Monoclinic Cu3La2AlO6 from first principles

Cu3La2AlO6 was built from CuAlO2 (R-3m) by replacing 66.7% of the Al by La in an ordered pattern.

The geometry is from r2SCAN (VASP, 520 eV cutoff) under symmetry constraints. Single-point runs followed with the hybrid HSE06 (VASP). Values from PBEsol (VASP) follow a separate relaxation.

Computing times, on virtual CPUs of a shared server
Method | k-points | Work | Runs | Total CPU time
r2SCAN (VASP) | 6×6×4 | 4 cells of 12 atoms, relaxed | 33 | 26 h
PBEsol (VASP) | 6×6×4 | 4 cells of 12 atoms, relaxed, some with phonons, elastic constants and thermal expansion | 217 | 89 h
HSE06 (VASP) | 3×3×3 | 4 cells of 12 atoms, fixed geometry | 4 | 6.9 h
This crystal was computed as one of a series. A total includes any relaxation, mostly from another method's geometry, and further runs for band edges, spin states, other properties or references, whose cells and meshes can differ.

The cell's proportions changed by 24% as it relaxed. A machine-learned potential finds that this structure, once disturbed, distorts and gains at least 6 meV per atom. The HSE06 k-mesh misses a band edge, which was reached by a step of 0.18 eV along the r2SCAN bands.

Method | Band gap (eV) | Formation energy (eV/atom) | Volume per atom (Å³) | Harmonic-mean hole mass (m_e)
r2SCAN | 2.34 | −2.362 | 14.91 | 2.45
HSE06 | 3.26 | n/a | n/a | n/a
PBEsol | 2.11 | −2.183 | 14.73 | 2.28

In r2SCAN the gap is indirect; the valence edge is mainly Cu d; the conduction edge is mainly La d, Cu p and O p.

At 0 K, PBEsol finds it unstable, with imaginary vibration at the zone centre (down to 47i cm⁻¹).

The crystal is monoclinic (C2/m). Its primitive cell in POSCAR format:
Cu3La2AlO6
1.0
-5.2316 -3.0205 -0.0353
5.2495 -3.0515 0.0177
1.7759 1.0253 5.6333
O Al La Cu
6 1 2 3
Direct
0.6217 0.394 0.6791
0.8944 0.9394 0.6791
0.1757 0.6667 0.6809
0.045 0.9394 0.3209
0.491 0.6667 0.3191
0.7723 0.394 0.3209
0.8333 0.6667 0.5
0.166 0.3319 0.5
0.5007 0.0014 0.5
0.9638 0.9277 0
0.3333 0.6667 0
0.7028 0.4057 0